Relaxed structures: ZrTiMoCu

One point defect at a time was put into ZrTiMoCu: Cu-on-Zr antisite; Ti-on-Mo antisite. The perfect cell has 32 atoms. Its lattice was held, and the atoms relaxed.

ZrTiMoCu (F-43m), relaxed in BEEF-vdW (VASP):
{"group": "F-43m", "cell": {"a": 6.452}, "sites": [["Cu", "4c", 0.25, 0.25, 0.25], ["Mo", "4d", 0.25, 0.25, 0.75], ["Ti", "4b", 0, 0, 0.5], ["Zr", "4a", 0, 0, 0]]}

A neutral Cu-on-Zr antisite in ZrTiMoCu (F-43m), 32-atom cell, relaxed in r2SCAN (our DFT code):
{"group": "F-43m", "cell": {"a": 12.806}, "sites": [["Cu", "4a", 0, 0, 0], ["Cu", "16e", 0.1216, 0.1216, 0.8784], ["Cu", "16e", 0.1241, 0.1241, 0.3759], ["Mo", "16e", 0.1204, 0.1204, 0.1204], ["Mo", "16e", 0.125, 0.125, 0.625], ["Ti", "4c", 0.25, 0.25, 0.25], ["Ti", "4d", 0.25, 0.25, 0.75], ["Ti", "24f", 0, 0, 0.2485], ["Zr", "4b", 0, 0, 0.5], ["Zr", "24g", 0.0034, 0.25, 0.25]]}

A neutral Cu-on-Zr antisite in ZrTiMoCu (F-43m), 32-atom cell, relaxed in PBEsol (our DFT code):
{"group": "F-43m", "cell": {"a": 12.699}, "sites": [["Cu", "4a", 0, 0, 0], ["Cu", "16e", 0.1209, 0.1209, 0.8791], ["Cu", "16e", 0.1242, 0.1242, 0.3758], ["Mo", "16e", 0.1214, 0.1214, 0.1214], ["Mo", "16e", 0.125, 0.125, 0.625], ["Ti", "4c", 0.25, 0.25, 0.25], ["Ti", "4d", 0.25, 0.25, 0.75], ["Ti", "24f", 0, 0, 0.2482], ["Zr", "4b", 0, 0, 0.5], ["Zr", "24g", 0.0028, 0.25, 0.25]]}

A neutral Cu-on-Zr antisite in ZrTiMoCu (F-43m), 32-atom cell, relaxed in BEEF-vdW (VASP):
{"group": "F-43m", "cell": {"a": 12.904}, "sites": [["Cu", "4a", 0, 0, 0], ["Cu", "16e", 0.1217, 0.1217, 0.8783], ["Cu", "16e", 0.1241, 0.1241, 0.3759], ["Mo", "16e", 0.121, 0.121, 0.121], ["Mo", "16e", 0.125, 0.125, 0.625], ["Ti", "4c", 0.25, 0.25, 0.25], ["Ti", "4d", 0.25, 0.25, 0.75], ["Ti", "24f", 0, 0, 0.2492], ["Zr", "4b", 0, 0, 0.5], ["Zr", "24g", 0.0034, 0.25, 0.25]]}

A neutral Cu-on-Zr antisite in ZrTiMoCu (F-43m), 32-atom cell, relaxed in r2SCAN+rVV10 (our DFT code):
{"group": "F-43m", "cell": {"a": 12.766}, "sites": [["Cu", "4a", 0, 0, 0], ["Cu", "16e", 0.1214, 0.1214, 0.8786], ["Cu", "16e", 0.1241, 0.1241, 0.3759], ["Mo", "16e", 0.1205, 0.1205, 0.1205], ["Mo", "16e", 0.125, 0.125, 0.625], ["Ti", "4c", 0.25, 0.25, 0.25], ["Ti", "4d", 0.25, 0.25, 0.75], ["Ti", "24f", 0, 0, 0.2484], ["Zr", "4b", 0, 0, 0.5], ["Zr", "24g", 0.0033, 0.25, 0.25]]}

A neutral Ti-on-Mo antisite in ZrTiMoCu (F-43m), 32-atom cell, relaxed in r2SCAN (our DFT code):
{"group": "F-43m", "cell": {"a": 12.806}, "sites": [["Cu", "4a", 0, 0, 0], ["Cu", "4b", 0, 0, 0.5], ["Cu", "24g", 0.0036, 0.25, 0.75], ["Mo", "4c", 0.25, 0.25, 0.25], ["Mo", "24f", 0, 0, 0.2499], ["Ti", "4d", 0.25, 0.25, 0.75], ["Ti", "16e", 0.1212, 0.1212, 0.8788], ["Ti", "16e", 0.1256, 0.1256, 0.3744], ["Zr", "16e", 0.1244, 0.1244, 0.6244], ["Zr", "16e", 0.1261, 0.1261, 0.1261]]}

A neutral Ti-on-Mo antisite in ZrTiMoCu (F-43m), 32-atom cell, relaxed in PBEsol (our DFT code):
{"group": "F-43m", "cell": {"a": 12.699}, "sites": [["Cu", "4a", 0, 0, 0], ["Cu", "4b", 0, 0, 0.5], ["Cu", "24g", 0.0032, 0.25, 0.75], ["Mo", "4c", 0.25, 0.25, 0.25], ["Mo", "24f", 0, 0, 0.2498], ["Ti", "4d", 0.25, 0.25, 0.75], ["Ti", "16e", 0.1218, 0.1218, 0.8782], ["Ti", "16e", 0.1257, 0.1257, 0.3743], ["Zr", "16e", 0.1242, 0.1242, 0.6242], ["Zr", "16e", 0.1259, 0.1259, 0.1259]]}

A neutral Ti-on-Mo antisite in ZrTiMoCu (F-43m), 32-atom cell, relaxed in BEEF-vdW (VASP):
{"group": "F-43m", "cell": {"a": 12.904}, "sites": [["Cu", "4a", 0, 0, 0], ["Cu", "4b", 0, 0, 0.5], ["Cu", "24g", 0.0031, 0.25, 0.75], ["Mo", "4c", 0.25, 0.25, 0.25], ["Mo", "24f", 0, 0, 0.2499], ["Ti", "4d", 0.25, 0.25, 0.75], ["Ti", "16e", 0.1219, 0.1219, 0.8781], ["Ti", "16e", 0.1256, 0.1256, 0.3744], ["Zr", "16e", 0.1242, 0.1242, 0.6242], ["Zr", "16e", 0.1258, 0.1258, 0.1258]]}

A neutral Ti-on-Mo antisite in ZrTiMoCu (F-43m), 32-atom cell, relaxed in r2SCAN+rVV10 (our DFT code):
{"group": "F-43m", "cell": {"a": 12.766}, "sites": [["Cu", "4a", 0, 0, 0], ["Cu", "4b", 0, 0, 0.5], ["Cu", "24g", 0.0035, 0.25, 0.75], ["Mo", "4c", 0.25, 0.25, 0.25], ["Mo", "24f", 0, 0, 0.2499], ["Ti", "4d", 0.25, 0.25, 0.75], ["Ti", "16e", 0.1213, 0.1213, 0.8787], ["Ti", "16e", 0.1255, 0.1255, 0.3745], ["Zr", "16e", 0.1245, 0.1245, 0.6245], ["Zr", "16e", 0.126, 0.126, 0.126]]}
